Relaxed structures: MgZr9In2

In MgZr9In2, one Mg atom in 4 was replaced by Al or Ca. All runs used one cell of 48 atoms, in which the atoms and the lattice relaxed.

MgZr9In2 (P4/mmm), relaxed in HSE06:
{"group": "P4/mmm", "cell": {"a": 4.467, "c": 13.383}, "sites": [["In", "2g", 0, 0, 0.3327], ["Mg", "1a", 0, 0, 0], ["Zr", "1c", 0.5, 0.5, 0], ["Zr", "2e", 0, 0.5, 0.5], ["Zr", "2h", 0.5, 0.5, 0.3345], ["Zr", "4i", 0, 0.5, 0.1674]]}

Al substituting for Mg in MgZr9In2 (P4/mmm), 1 in 4, relaxed in r2SCAN:
{"group": "I4/mmm", "cell": {"a": 8.928, "c": 26.736}, "sites": [["Al", "2a", 0, 0, 0], ["In", "4e", 0, 0, 0.1673], ["In", "4e", 0, 0, 0.3332], ["In", "8g", 0, 0.5, 0.1654], ["Mg", "2b", 0, 0, 0.5], ["Mg", "4c", 0, 0.5, 0], ["Zr", "8h", 0.2465, 0.2465, 0], ["Zr", "16m", 0.2497, 0.2497, 0.1668], ["Zr", "16n", 0, 0.245, 0.0825], ["Zr", "16n", 0, 0.2487, 0.4166], ["Zr", "16n", 0, 0.2526, 0.2501]]}

Al substituting for Mg in MgZr9In2 (P4/mmm), 1 in 4, relaxed in PBEsol:
{"group": "I4/mmm", "cell": {"a": 8.815, "c": 26.416}, "sites": [["Al", "2a", 0, 0, 0], ["In", "4e", 0, 0, 0.1672], ["In", "4e", 0, 0, 0.3333], ["In", "8g", 0, 0.5, 0.1655], ["Mg", "2b", 0, 0, 0.5], ["Mg", "4c", 0, 0.5, 0], ["Zr", "8h", 0.2468, 0.2468, 0], ["Zr", "16m", 0.2497, 0.2497, 0.1667], ["Zr", "16n", 0, 0.2456, 0.0825], ["Zr", "16n", 0, 0.2491, 0.4166], ["Zr", "16n", 0, 0.2517, 0.2501]]}

Al substituting for Mg in MgZr9In2 (P4/mmm), 1 in 4, relaxed in HSE06:
{"group": "I4/mmm", "cell": {"a": 8.921, "c": 26.675}, "sites": [["Al", "2a", 0, 0, 0], ["In", "4e", 0, 0, 0.1678], ["In", "4e", 0, 0, 0.3328], ["In", "8g", 0, 0.5, 0.1648], ["Mg", "2b", 0, 0, 0.5], ["Mg", "4c", 0, 0.5, 0], ["Zr", "8h", 0.2467, 0.2467, 0], ["Zr", "16m", 0.2497, 0.2497, 0.1668], ["Zr", "16n", 0, 0.243, 0.0825], ["Zr", "16n", 0, 0.2465, 0.4166], ["Zr", "16n", 0, 0.255, 0.2501]]}

Ca substituting for Mg in MgZr9In2 (P4/mmm), 1 in 4, relaxed in r2SCAN:
{"group": "I4/mmm", "cell": {"a": 8.979, "c": 26.89}, "sites": [["Ca", "2a", 0, 0, 0], ["In", "4e", 0, 0, 0.1654], ["In", "4e", 0, 0, 0.3334], ["In", "8g", 0, 0.5, 0.168], ["Mg", "2b", 0, 0, 0.5], ["Mg", "4c", 0, 0.5, 0], ["Zr", "8h", 0.2451, 0.2451, 0.5], ["Zr", "16m", 0.2498, 0.2498, 0.332], ["Zr", "16n", 0, 0.2474, 0.2497], ["Zr", "16n", 0, 0.2507, 0.4156], ["Zr", "16n", 0, 0.2573, 0.0853]]}

Ca substituting for Mg in MgZr9In2 (P4/mmm), 1 in 4, relaxed in PBEsol:
{"group": "I4/mmm", "cell": {"a": 8.858, "c": 26.564}, "sites": [["Ca", "2a", 0, 0, 0], ["In", "4e", 0, 0, 0.1659], ["In", "4e", 0, 0, 0.3334], ["In", "8g", 0, 0.5, 0.1677], ["Mg", "2b", 0, 0, 0.5], ["Mg", "4c", 0, 0.5, 0], ["Zr", "8h", 0.2457, 0.2457, 0.5], ["Zr", "16m", 0.2499, 0.2499, 0.3323], ["Zr", "16n", 0, 0.2486, 0.2498], ["Zr", "16n", 0, 0.25, 0.4158], ["Zr", "16n", 0, 0.2557, 0.0852]]}

Ca substituting for Mg in MgZr9In2 (P4/mmm), 1 in 4, relaxed in HSE06:
{"group": "I4/mmm", "cell": {"a": 8.982, "c": 26.79}, "sites": [["Ca", "2a", 0, 0, 0], ["In", "4e", 0, 0, 0.1641], ["In", "4e", 0, 0, 0.3342], ["In", "8g", 0, 0.5, 0.1688], ["Mg", "2b", 0, 0, 0.5], ["Mg", "4c", 0, 0.5, 0], ["Zr", "8h", 0.2441, 0.2441, 0.5], ["Zr", "16m", 0.2498, 0.2498, 0.3319], ["Zr", "16n", 0, 0.2434, 0.2496], ["Zr", "16n", 0, 0.2533, 0.4154], ["Zr", "16n", 0, 0.261, 0.0852]]}
